Relaxed structures: K3AlO3

In K3AlO3, one Al atom in 4 was replaced by Ge, Cd or Pb. All runs used one cell of 28 atoms, in which the atoms and the lattice relaxed.

K3AlO3 (C2/m), relaxed in HSE06:
{"group": "C2/m", "cell": {"a": 6.961, "b": 11.075, "c": 6.484, "beta": 102.59}, "sites": [["Al", "4i", 0.1613, 0, 0.6461], ["K", "4g", 0, 0.1981, 0], ["K", "4h", 0, 0.2644, 0.5], ["K", "4i", 0.1284, 0.5, 0.8524], ["O", "4i", 0.1014, 0, 0.3572], ["O", "8j", 0.2186, 0.3698, 0.2379]]}

K3AlO3 (C2/m), relaxed in PBEsol:
{"group": "C2/m", "cell": {"a": 6.939, "b": 10.967, "c": 6.426, "beta": 102.49}, "sites": [["Al", "4i", 0.1632, 0, 0.6461], ["K", "4g", 0, 0.1964, 0], ["K", "4h", 0, 0.2644, 0.5], ["K", "4i", 0.128, 0.5, 0.8531], ["O", "4i", 0.1008, 0, 0.3534], ["O", "8j", 0.2155, 0.368, 0.2367]]}

K3AlO3 (C2/m), relaxed in r2SCAN+rVV10:
{"group": "C2/m", "cell": {"a": 6.963, "b": 10.868, "c": 6.388, "beta": 102.75}, "sites": [["Al", "4i", 0.1631, 0, 0.6454], ["K", "4g", 0, 0.1936, 0], ["K", "4h", 0, 0.2668, 0.5], ["K", "4i", 0.1281, 0.5, 0.8527], ["O", "4i", 0.0985, 0, 0.3523], ["O", "8j", 0.2161, 0.3677, 0.2373]]}

Ge substituting for Al in K3AlO3 (C2/m), 1 in 4, spin-polarized, relaxed in HSE06:
28
Lattice="-7.0452 0 -0.0298 2.1184 -5.5476 6.3256 2.1184 5.5476 6.3256" pbc="T T T"
K -4.613 0 0.934
O 0.121 0 1.987
Al -1.671 0 2.202
K -4.265 -2.634 3.156
K -4.265 2.634 3.156
O -1.413 0 4.017
Ge 0.482 0 3.955
O -2.611 -4.103 4.778
O -2.611 4.103 4.778
O 0.842 -1.494 4.915
O 0.842 1.494 4.915
K -3.677 0 5.378
K -4.902 -3.408 6.334
K -4.902 3.408 6.334
K -1.403 -2.215 6.356
K -1.403 2.215 6.356
K 1.013 0 7.253
O -3.729 -1.44 7.817
O -3.729 1.44 7.817
O -0.262 -4.094 7.86
O -0.262 4.094 7.86
O -1.218 0 8.549
Al -3.046 0 8.553
K 1.345 -2.625 9.482
K 1.345 2.625 9.482
O -3.007 0 10.381
Al -1.178 0 10.381
K 1.815 0 11.688

Ge substituting for Al in K3AlO3 (C2/m), 1 in 4, spin-polarized, relaxed in PBEsol:
28
Lattice="-7.0158 0 -0.0402 2.119 -5.5007 6.2826 2.119 5.5007 6.2826" pbc="T T T"
K -4.592 0 0.91
O 0.123 0 1.958
Al -1.68 0 2.186
K -4.236 -2.617 3.124
K -4.236 2.617 3.124
Ge 0.485 0 3.931
O -1.423 0 4.014
O -2.573 -4.05 4.749
O -2.573 4.05 4.749
O 0.875 -1.501 4.889
O 0.875 1.501 4.889
K -3.668 0 5.339
K -4.87 -3.389 6.276
K -1.39 -2.18 6.302
K -1.39 2.18 6.302
K -4.87 3.389 6.276
K 1.021 0 7.201
O -3.72 -1.446 7.746
O -3.72 1.446 7.746
O -0.267 -4.04 7.794
O -0.267 4.04 7.794
Al -3.033 0 8.486
O -1.196 0 8.465
K 1.359 -2.604 9.411
K 1.359 2.604 9.411
O -2.98 0 10.322
Al -1.143 0 10.305
K 1.827 0 11.611

Ge substituting for Al in K3AlO3 (C2/m), 1 in 4, spin-polarized, relaxed in r2SCAN:
28
Lattice="-7.0534 0 -0.034 2.1249 -5.4974 6.2759 2.1249 5.4974 6.2759" pbc="T T T"
K -4.624 0 0.914
O 0.103 0 1.937
Al -1.682 0 2.189
K -4.264 -2.599 3.127
K -4.264 2.599 3.127
Ge 0.503 0 3.918
O -1.403 0 4.004
O -2.601 -4.054 4.739
O -2.601 4.054 4.739
O 0.865 -1.493 4.887
O 0.865 1.493 4.887
K -3.687 0 5.333
K -4.908 -3.397 6.271
K -1.402 -2.16 6.298
K -1.402 2.16 6.298
K -4.908 3.397 6.271
K 1.018 0 7.2
O -0.272 -4.046 7.799
O -3.74 -1.439 7.753
O -3.74 1.439 7.753
O -0.272 4.046 7.799
Al -3.055 0 8.488
O -1.226 0 8.461
K 1.364 -2.595 9.405
K 1.364 2.595 9.405
O -2.995 0 10.316
Al -1.164 0 10.294
K 1.825 0 11.604

Ge substituting for Al in K3AlO3 (C2/m), 1 in 4, spin-polarized, relaxed in r2SCAN+rVV10:
28
Lattice="-7.0336 0 -0.0349 2.12 -5.4468 6.2317 2.12 5.4468 6.2317" pbc="T T T"
K -4.614 0 0.903
O 0.103 0 1.926
Al -1.683 0 2.18
K -4.248 -2.565 3.103
K -4.248 2.565 3.103
Ge 0.511 0 3.887
O -1.398 0 3.991
O -2.587 -4.006 4.709
O -2.587 4.006 4.709
O 0.87 -1.491 4.855
O 0.87 1.491 4.855
K -3.678 0 5.293
K -4.897 -3.374 6.22
K -1.4 -2.122 6.248
K -1.4 2.122 6.248
K -4.897 3.374 6.22
K 1.014 0 7.148
O -0.272 -3.998 7.741
O -3.737 -1.436 7.695
O -3.737 1.436 7.695
O -0.272 3.998 7.741
Al -3.053 0 8.428
O -1.225 0 8.391
K 1.368 -2.561 9.337
K 1.368 2.561 9.337
Al -1.155 0 10.22
O -2.984 0 10.254
K 1.823 0 11.527

Cd substituting for Al in K3AlO3 (C2/m), 1 in 4, spin-polarized, relaxed in HSE06:
28
Lattice="-7.0705 0 -0.126 2.2134 -5.5304 6.5229 2.2134 5.5304 6.5229" pbc="T T T"
K -4.64 0 0.792
O 0.072 0 1.926
Al -1.74 0 2.098
K -4.114 -2.576 3.217
K -4.114 2.576 3.217
O -1.905 0 3.888
Cd 0.284 0 4.091
O -2.507 -4.088 4.825
O -2.507 4.088 4.825
O 1.145 -1.527 5.24
O 1.145 1.527 5.24
K -3.684 0 5.63
K -4.805 -3.464 6.461
K -1.338 -2.22 6.51
K -1.338 2.22 6.51
K -4.805 3.464 6.461
K 1.168 0 7.591
O -0.186 -4.071 7.888
O -0.186 4.071 7.888
O -3.592 -1.448 8.11
O -3.592 1.448 8.11
Al -2.895 0 8.827
O -1.064 0 8.798
K 1.463 -2.649 9.684
K 1.463 2.649 9.684
Al -0.996 0 10.631
O -2.815 0 10.657
K 2.004 0 11.957

Cd substituting for Al in K3AlO3 (C2/m), 1 in 4, spin-polarized, relaxed in PBEsol:
28
Lattice="-7.0175 0 -0.0967 2.1713 -5.5026 6.4441 2.1713 5.5026 6.4441" pbc="T T T"
K -4.621 0 0.802
O 0.071 0 1.916
Al -1.734 0 2.118
K -4.111 -2.583 3.207
K -4.111 2.583 3.207
O -1.9 0 3.908
Cd 0.306 0 4.097
O -2.482 -4.059 4.804
O -2.482 4.059 4.804
O 1.087 -1.62 5.137
O 1.087 1.62 5.137
K -3.75 0 5.551
K -4.795 -3.427 6.406
K -1.35 -2.186 6.422
K -1.35 2.186 6.422
K -4.795 3.427 6.406
K 1.103 0 7.459
O -0.233 -4.044 7.828
O -0.233 4.044 7.828
O -3.621 -1.453 7.989
O -3.621 1.453 7.989
Al -2.923 0 8.712
O -1.086 0 8.68
K 1.49 -2.633 9.625
K 1.49 2.633 9.625
O -2.844 0 10.55
Al -1.016 0 10.519
K 1.955 0 11.837

Cd substituting for Al in K3AlO3 (C2/m), 1 in 4, spin-polarized, relaxed in r2SCAN:
28
Lattice="-7.065 0 -0.1041 2.1926 -5.4897 6.4607 2.1926 5.4897 6.4607" pbc="T T T"
K -4.645 0 0.791
O 0.061 0 1.913
Al -1.748 0 2.103
K -4.119 -2.549 3.202
K -4.119 2.549 3.202
O -1.906 0 3.892
Cd 0.301 0 4.076
O -2.509 -4.05 4.799
O -2.509 4.05 4.799
O 1.112 -1.574 5.175
O 1.112 1.574 5.175
K -3.739 0 5.586
K -4.816 -3.44 6.413
K -1.36 -2.169 6.442
K -1.36 2.169 6.442
K -4.816 3.44 6.413
K 1.126 0 7.506
O -0.212 -4.033 7.831
O -0.212 4.033 7.831
O -3.628 -1.446 8.032
O -3.628 1.446 8.032
O -1.101 0 8.706
Al -2.932 0 8.751
K 1.473 -2.624 9.624
K 1.473 2.624 9.624
Al -1.019 0 10.539
O -2.839 0 10.58
K 1.975 0 11.859

Cd substituting for Al in K3AlO3 (C2/m), 1 in 4, spin-polarized, relaxed in r2SCAN+rVV10:
28
Lattice="-7.0485 0 -0.1027 2.187 -5.4362 6.4134 2.187 5.4362 6.4134" pbc="T T T"
K -4.634 0 0.787
O 0.059 0 1.89
Al -1.748 0 2.088
K -4.108 -2.512 3.178
K -4.108 2.512 3.178
O -1.896 0 3.877
Cd 0.313 0 4.037
O -2.499 -3.999 4.77
O -2.499 3.999 4.77
O 1.111 -1.566 5.142
O 1.111 1.566 5.142
K -3.732 0 5.552
K -4.801 -3.417 6.361
K -1.359 -2.122 6.388
K -1.359 2.122 6.388
K -4.801 3.417 6.361
K 1.12 0 7.455
O -0.216 -3.981 7.771
O -0.216 3.981 7.771
O -3.628 -1.444 7.972
O -3.628 1.444 7.972
O -1.104 0 8.633
Al -2.933 0 8.691
K 1.468 -2.596 9.552
K 1.468 2.596 9.552
O -2.831 0 10.517
Al -1.013 0 10.464
K 1.97 0 11.774

Pb substituting for Al in K3AlO3 (C2/m), 1 in 4, spin-polarized, relaxed in HSE06:
28
Lattice="-7.06 0 -0.1033 2.1902 -5.6585 6.4875 2.1902 5.6585 6.4875" pbc="T T T"
K -4.636 0 0.788
O 0.009 0 1.76
Al -1.761 0 2.165
K -4.21 -2.771 3.225
K -4.21 2.771 3.225
O -1.583 0 3.981
Pb 0.592 0 3.995
O -2.529 -4.217 4.818
O -2.529 4.217 4.818
O 0.962 -1.732 5.174
O 0.962 1.732 5.174
K -3.561 0 5.599
K -4.813 -3.509 6.453
K -1.334 -2.353 6.505
K -1.334 2.353 6.505
K -4.813 3.509 6.453
K 1.129 0 7.473
O -0.298 -4.194 8.025
O -3.61 -1.442 8.009
O -3.61 1.442 8.009
O -0.298 4.194 8.025
Al -2.917 0 8.744
O -1.082 0 8.745
K 1.396 -2.678 9.679
K 1.396 2.678 9.679
O -2.857 0 10.57
Al -1.034 0 10.58
K 1.998 0 11.927

Pb substituting for Al in K3AlO3 (C2/m), 1 in 4, spin-polarized, relaxed in PBEsol:
28
Lattice="-7.0325 0 -0.115 2.1931 -5.6027 6.4383 2.1931 5.6027 6.4383" pbc="T T T"
K -4.619 0 0.77
O 0.005 0 1.718
Al -1.768 0 2.146
K -4.18 -2.741 3.19
K -4.18 2.741 3.19
O -1.59 0 3.97
Pb 0.605 0 3.958
O -2.49 -4.155 4.785
O -2.49 4.155 4.785
O 0.997 -1.731 5.151
O 0.997 1.731 5.151
K -3.563 0 5.549
K -4.772 -3.483 6.384
K -1.318 -2.303 6.44
K -1.318 2.303 6.44
K -4.772 3.483 6.384
K 1.136 0 7.409
O -0.303 -4.132 7.949
O -3.604 -1.449 7.934
O -3.604 1.449 7.934
O -0.303 4.132 7.949
Al -2.906 0 8.671
O -1.063 0 8.65
K 1.419 -2.653 9.596
K 1.419 2.653 9.596
O -2.828 0 10.505
Al -0.997 0 10.494
K 2.01 0 11.847

Pb substituting for Al in K3AlO3 (C2/m), 1 in 4, spin-polarized, relaxed in r2SCAN:
28
Lattice="-7.0704 0 -0.1074 2.1979 -5.608 6.4369 2.1979 5.608 6.4369" pbc="T T T"
K -4.65 0 0.769
O -0.014 0 1.716
Al -1.776 0 2.152
K -4.202 -2.733 3.196
K -4.202 2.733 3.196
Pb 0.618 0 3.947
O -1.577 0 3.968
O -2.518 -4.167 4.779
O -2.518 4.167 4.779
O 0.985 -1.726 5.15
O 0.985 1.726 5.15
K -3.584 0 5.554
K -4.807 -3.494 6.384
K -1.338 -2.289 6.443
K -1.338 2.289 6.443
K -4.807 3.494 6.384
K 1.131 0 7.416
O -0.307 -4.145 7.958
O -3.627 -1.442 7.951
O -3.627 1.442 7.951
O -0.307 4.145 7.958
Al -2.93 0 8.684
O -1.095 0 8.654
K 1.419 -2.653 9.594
K 1.419 2.653 9.594
O -2.842 0 10.51
Al -1.018 0 10.491
K 2.011 0 11.85

Pb substituting for Al in K3AlO3 (C2/m), 1 in 4, spin-polarized, relaxed in r2SCAN+rVV10:
28
Lattice="-7.053 0 -0.107 2.193 -5.5565 6.3861 2.193 5.5565 6.3861" pbc="T T T"
K -4.641 0 0.764
O -0.018 0 1.699
Al -1.777 0 2.141
K -4.187 -2.7 3.171
K -4.187 2.7 3.171
Pb 0.627 0 3.909
O -1.568 0 3.954
O -2.504 -4.118 4.745
O -2.504 4.118 4.745
O 0.986 -1.719 5.112
O 0.986 1.719 5.112
K -3.585 0 5.506
K -4.789 -3.47 6.328
K -4.789 3.47 6.328
K -1.338 -2.243 6.385
K -1.338 2.243 6.385
K 1.124 0 7.357
O -0.309 -4.096 7.893
O -3.63 -1.44 7.887
O -3.63 1.44 7.887
O -0.309 4.096 7.893
Al -2.933 0 8.618
O -1.099 0 8.573
K 1.425 -2.625 9.516
K 1.425 2.625 9.516
O -2.831 0 10.441
Al -1.009 0 10.407
K 2.009 0 11.764
